Relaxed structures: Sc3In2N5

In Sc3In2N5, a fraction x of the In atoms was replaced by Ga. Every composition used one cell of 10 atoms with 2 of these sites, and the atoms and the lattice relaxed.

Sc3Ga2N5 (R-3m), relaxed in LDA:
{"group": "R-3m", "cell": {"a": 3.09, "c": 36.878}, "sites": [["Ga", "6c", 0, 0, 0.1007], ["N", "3a", 0, 0, 0], ["N", "6c", 0, 0, 0.2009], ["N", "6c", 0, 0, 0.4024], ["Sc", "3b", 0, 0, 0.5], ["Sc", "6c", 0, 0, 0.2983]]}
